Relaxed structures: Ag2InGaTe4

In Ag2InGaTe4, one Ga atom in 5 was replaced by Ti or Sn. All runs used one cell of 40 atoms, in which the atoms and the lattice relaxed.

Ti substituting for Ga in Ag2InGaTe4 (I-4), 1 in 5, spin-polarized, relaxed in r2SCAN:
{"group": "I-4", "cell": {"a": 14.393, "c": 12.56}, "sites": [["Ag", "2a", 0, 0, 0], ["Ag", "2d", 0, 0.5, 0.75], ["Ag", "8g", 0.0974, 0.3012, 0.498], ["Ag", "8g", 0.1006, 0.7993, 0.2485], ["Ga", "8g", 0.1005, 0.3001, 0.999], ["In", "2c", 0, 0.5, 0.25], ["In", "8g", 0.1027, 0.7979, 0.7534], ["Te", "8g", 0.0432, 0.6531, 0.1193], ["Te", "8g", 0.0484, 0.1446, 0.3762], ["Te", "8g", 0.0528, 0.1561, 0.8802], ["Te", "8g", 0.0561, 0.6467, 0.6207], ["Te", "8g", 0.2448, 0.7466, 0.3838], ["Ti", "2b", 0, 0, 0.5]]}

Ti substituting for Ga in Ag2InGaTe4 (I-4), 1 in 5, spin-polarized, relaxed in PBEsol:
{"group": "I-4", "cell": {"a": 14.197, "c": 12.516}, "sites": [["Ag", "2a", 0, 0, 0], ["Ag", "2d", 0, 0.5, 0.75], ["Ag", "8g", 0.0985, 0.3031, 0.4991], ["Ag", "8g", 0.0999, 0.7997, 0.2506], ["Ga", "8g", 0.1002, 0.2992, 0.9987], ["In", "2c", 0, 0.5, 0.25], ["In", "8g", 0.1021, 0.7984, 0.752], ["Te", "8g", 0.0453, 0.6552, 0.1205], ["Te", "8g", 0.0473, 0.1462, 0.3805], ["Te", "8g", 0.054, 0.1529, 0.8792], ["Te", "8g", 0.054, 0.6453, 0.6201], ["Te", "8g", 0.2444, 0.7483, 0.3832], ["Ti", "2b", 0, 0, 0.5]]}

Sn substituting for Ga in Ag2InGaTe4 (I-4), 1 in 5, spin-polarized, relaxed in r2SCAN:
{"group": "I-4", "cell": {"a": 14.44, "c": 12.643}, "sites": [["Ag", "2a", 0, 0, 0], ["Ag", "2d", 0, 0.5, 0.75], ["Ag", "8g", 0.0977, 0.3027, 0.4987], ["Ag", "8g", 0.1038, 0.7981, 0.2434], ["Ga", "8g", 0.1021, 0.3008, 0.9991], ["In", "2c", 0, 0.5, 0.25], ["In", "8g", 0.1029, 0.7959, 0.7565], ["Sn", "2b", 0, 0, 0.5], ["Te", "8g", 0.0416, 0.6519, 0.1178], ["Te", "8g", 0.0503, 0.1555, 0.3661], ["Te", "8g", 0.0523, 0.1569, 0.882], ["Te", "8g", 0.056, 0.6473, 0.6216], ["Te", "8g", 0.2437, 0.7485, 0.3844]]}

Sn substituting for Ga in Ag2InGaTe4 (I-4), 1 in 5, spin-polarized, relaxed in PBEsol:
{"group": "I-4", "cell": {"a": 14.244, "c": 12.592}, "sites": [["Ag", "2a", 0, 0, 0], ["Ag", "2d", 0, 0.5, 0.75], ["Ag", "8g", 0.0981, 0.3028, 0.4999], ["Ag", "8g", 0.1032, 0.7984, 0.2448], ["Ga", "8g", 0.1017, 0.3001, 0.9995], ["In", "2c", 0, 0.5, 0.25], ["In", "8g", 0.102, 0.7959, 0.7554], ["Sn", "2b", 0, 0, 0.5], ["Te", "8g", 0.0446, 0.6531, 0.1182], ["Te", "8g", 0.0494, 0.1577, 0.3679], ["Te", "8g", 0.0534, 0.1539, 0.8814], ["Te", "8g", 0.054, 0.6458, 0.6211], ["Te", "8g", 0.2436, 0.7501, 0.3833]]}
